Relaxed structures: HgSnCO

Films of HgSnCO with (11-20) faces were cut to different thicknesses. Each has the bulk's composition, and bare surfaces. Indices refer to the conventional cell of the ordered crystal (R3m). The in-plane lattice was held at the bulk's, and all atoms relaxed.

The (11-20) surface of HgSnCO (R3m), 3.6 Å film, relaxed in PBE:
8
Lattice="6.4151 0 0 -2.0405 5.925 0 0 0 14.809" pbc="T T F"
C -1.205 5.216 6.126
Hg 2.649 0.273 6.309
O 4.378 1.445 6.618
Sn 5.042 3.434 7.331
Sn 6.062 0.471 7.478
O 3.358 4.408 8.191
Hg 1.628 3.236 8.5
C -0.185 2.254 8.683

The (11-20) surface of HgSnCO (R3m), 7.2 Å film, relaxed in PBE:
16
Lattice="6.4151 0 0 -2.0405 5.925 0 0 0 18.427" pbc="T T F"
O 3.806 2.011 5.933
Hg 2.649 0.303 6.209
C -1.13 5.068 6.311
Sn 5.362 2.957 6.642
Sn -1.891 5.767 8.237
C 0.079 2.036 8.258
Hg 1.787 3.308 8.315
O 2.609 5.212 8.481
O 3.629 2.25 9.946
Hg 2.807 0.346 10.112
Sn -0.871 2.804 10.19
C -0.941 4.999 10.169
Sn 4.342 5.92 11.786
C -0.11 2.106 12.116
Hg 1.629 3.265 12.218
O 2.785 4.973 12.494

The (11-20) surface of HgSnCO (R3m), 10.9 Å film, relaxed in PBE:
24
Lattice="6.4151 0 0 -2.0405 5.925 0 0 0 22.045" pbc="T T F"
O 3.799 2.021 5.925
Hg 2.65 0.304 6.208
C -1.145 5.092 6.282
Sn 5.339 2.989 6.626
C 0.044 2.031 8.248
Sn -1.905 5.766 8.236
Hg 1.769 3.286 8.276
O 2.576 5.208 8.361
O 3.575 2.268 10.02
Hg 2.899 0.224 10.086
Sn -0.909 2.829 10.125
C -0.974 5.014 10.115
C 0.046 2.052 11.93
Sn -1.93 5.791 11.92
Hg 1.879 3.187 11.959
O 2.555 5.23 12.025
O 3.597 2.245 13.684
Hg 2.79 0.323 13.769
Sn -0.884 2.803 13.81
C -0.976 4.994 13.797
Sn 6.36 0.027 15.419
C -0.125 2.129 15.763
Hg 1.63 3.266 15.837
O 2.778 4.983 16.12

The (11-20) surface of HgSnCO (R3m), 14.5 Å film, relaxed in PBE:
32
Lattice="6.4151 0 0 -2.0405 5.925 0 0 0 25.663" pbc="T T F"
O 3.785 2.038 5.926
Hg 2.644 0.315 6.205
C -1.153 5.106 6.272
Sn 5.329 3.005 6.62
C 0.029 2.041 8.244
Sn -1.914 5.776 8.229
Hg 1.76 3.29 8.267
O 2.565 5.214 8.337
O 3.561 2.27 10.039
Hg 2.909 0.197 10.083
Sn -0.924 2.846 10.115
C -0.995 5.028 10.106
C 0.027 2.053 11.916
Hg 1.909 3.125 11.926
Sn -1.94 5.798 11.922
O 2.535 5.225 11.955
Hg 2.929 0.163 13.737
O 3.555 2.262 13.708
Sn -0.919 2.835 13.741
C -0.994 5.015 13.747
Sn -1.944 5.808 15.548
C 0.025 2.066 15.557
Hg 1.889 3.16 15.58
O 2.541 5.232 15.624
O 3.586 2.252 17.326
Hg 2.78 0.327 17.396
Sn -0.893 2.814 17.434
C -0.992 5.003 17.419
Sn 6.349 0.043 19.043
C -0.133 2.143 19.391
Hg 1.623 3.277 19.458
O 2.765 5 19.737
